Relaxed structures: Sr2HfTiO6

In Sr2HfTiO6, every Ti atom was replaced by Zr, Nb, Sn or Pb. Each began in the structure of Sr2HfTiO6, and the atoms and the lattice relaxed within its symmetry.

Sr2HfPbO6 (Pmm2), held on the lattice of Sr2HfTiO6, relaxed in PBEsol (VASP):
{"group": "Pmm2", "cell": {"a": 4.011, "b": 7.933, "c": 4.058}, "sites": [["Hf", "1a", 0, 0, 0.9261], ["O", "1a", 0, 0, 0.4232], ["O", "1b", 0, 0.5, 0.4282], ["O", "1c", 0.5, 0, 0.9509], ["O", "1d", 0.5, 0.5, 0.0009], ["O", "2g", 0, 0.245, 0.8871], ["Pb", "1b", 0, 0.5, 0.9256], ["Sr", "2h", 0.5, 0.2466, 0.4254]]}
